Relaxed structures: Ta8Pt

One point defect at a time was put into Ta8Pt: Pt-on-Ta antisite (8-fold site); Ta vacancy (14-fold site); H interstitial. The perfect cell has 27 atoms. Its lattice was held, and the atoms relaxed.

A neutral Pt-on-Ta antisite (8-fold site) in Ta8Pt (I4/mmm), 27-atom cell, relaxed in r2SCAN:
{"group": "Fmm2", "cell": {"a": 10.15, "b": 13.687, "c": 13.687}, "sites": [["Pt", "4a", 0, 0, 0.01], ["Pt", "4a", 0, 0, 0.3341], ["Pt", "8d", 0.1728, 0, 0.8303], ["Ta", "4a", 0, 0, 0.6656], ["Ta", "8c", 0, 0.1595, 0.8339], ["Ta", "8c", 0, 0.1671, 0.1691], ["Ta", "8c", 0, 0.1673, 0.4978], ["Ta", "8d", 0.1665, 0, 0.5001], ["Ta", "8d", 0.1693, 0, 0.169], ["Ta", "16e", 0.1648, 0.1686, 0.3331], ["Ta", "16e", 0.1662, 0.1643, 0.9984], ["Ta", "16e", 0.1665, 0.1664, 0.666]]}

A neutral Pt-on-Ta antisite (8-fold site) in Ta8Pt (I4/mmm), 27-atom cell, relaxed in PBEsol:
{"group": "Fmm2", "cell": {"a": 10.07, "b": 13.611, "c": 13.611}, "sites": [["Pt", "4a", 0, 0, 0.008], ["Pt", "4a", 0, 0, 0.3345], ["Pt", "8d", 0.1717, 0, 0.8307], ["Ta", "4a", 0, 0, 0.6659], ["Ta", "8c", 0, 0.1601, 0.8341], ["Ta", "8c", 0, 0.1665, 0.1689], ["Ta", "8c", 0, 0.1672, 0.4978], ["Ta", "8d", 0.1667, 0, 0.5002], ["Ta", "8d", 0.1685, 0, 0.1687], ["Ta", "16e", 0.165, 0.1683, 0.3331], ["Ta", "16e", 0.1662, 0.1643, 0.9984], ["Ta", "16e", 0.1665, 0.1664, 0.6662]]}

A neutral Ta vacancy (14-fold site) in Ta8Pt (I4/mmm), 27-atom cell, relaxed in r2SCAN:
{"group": "Imm2", "cell": {"a": 9.678, "b": 10.15, "c": 9.678}, "sites": [["Pt", "2b", 0, 0.5, 0.9997], ["Pt", "4d", 0, 0.1838, 0.9996], ["Ta", "2b", 0, 0.5, 0.329], ["Ta", "4c", 0.1547, 0, 0.162], ["Ta", "4c", 0.165, 0, 0.841], ["Ta", "4c", 0.1696, 0, 0.4986], ["Ta", "4d", 0, 0.1634, 0.6711], ["Ta", "4d", 0, 0.1699, 0.3336], ["Ta", "8e", 0.1628, 0.3358, 0.5034], ["Ta", "8e", 0.1648, 0.3443, 0.8256], ["Ta", "8e", 0.1709, 0.3333, 0.1689]]}

A neutral Ta vacancy (14-fold site) in Ta8Pt (I4/mmm), 27-atom cell, relaxed in PBEsol:
{"group": "Imm2", "cell": {"a": 9.624, "b": 10.07, "c": 9.624}, "sites": [["Pt", "2b", 0, 0.5, 0.0007], ["Pt", "4d", 0, 0.1824, 0.9993], ["Ta", "2b", 0, 0.5, 0.3293], ["Ta", "4c", 0.1554, 0, 0.1623], ["Ta", "4c", 0.1651, 0, 0.8406], ["Ta", "4c", 0.1699, 0, 0.4985], ["Ta", "4d", 0, 0.1634, 0.6709], ["Ta", "4d", 0, 0.1697, 0.3334], ["Ta", "8e", 0.1632, 0.3353, 0.5032], ["Ta", "8e", 0.1646, 0.3437, 0.8257], ["Ta", "8e", 0.1705, 0.3335, 0.1689]]}

A neutral H interstitial in Ta8Pt (I4/mmm), 27-atom cell, relaxed in r2SCAN:
{"group": "Imm2", "cell": {"a": 9.678, "b": 10.15, "c": 9.678}, "sites": [["H", "2a", 0, 0, 0.5898], ["Pt", "2b", 0, 0.5, 0.9992], ["Pt", "4d", 0, 0.1691, 0], ["Ta", "2b", 0, 0.5, 0.3327], ["Ta", "2b", 0, 0.5, 0.6684], ["Ta", "4c", 0.1661, 0, 0.1657], ["Ta", "4c", 0.1668, 0, 0.8355], ["Ta", "4c", 0.1726, 0, 0.4974], ["Ta", "4d", 0, 0.1674, 0.3303], ["Ta", "4d", 0, 0.1706, 0.6705], ["Ta", "8e", 0.1666, 0.3341, 0.1671], ["Ta", "8e", 0.1671, 0.3334, 0.8329], ["Ta", "8e", 0.1681, 0.3333, 0.5003]]}

A neutral H interstitial in Ta8Pt (I4/mmm), 27-atom cell, relaxed in PBEsol:
{"group": "Imm2", "cell": {"a": 9.624, "b": 10.07, "c": 9.624}, "sites": [["H", "2a", 0, 0, 0.5899], ["Pt", "2b", 0, 0.5, 0.9993], ["Pt", "4d", 0, 0.1683, 0], ["Ta", "2b", 0, 0.5, 0.3323], ["Ta", "2b", 0, 0.5, 0.6687], ["Ta", "4c", 0.1663, 0, 0.1659], ["Ta", "4c", 0.1669, 0, 0.8351], ["Ta", "4c", 0.1731, 0, 0.4974], ["Ta", "4d", 0, 0.1674, 0.3304], ["Ta", "4d", 0, 0.171, 0.6708], ["Ta", "8e", 0.1664, 0.3339, 0.167], ["Ta", "8e", 0.167, 0.3333, 0.833], ["Ta", "8e", 0.1683, 0.3334, 0.5003]]}
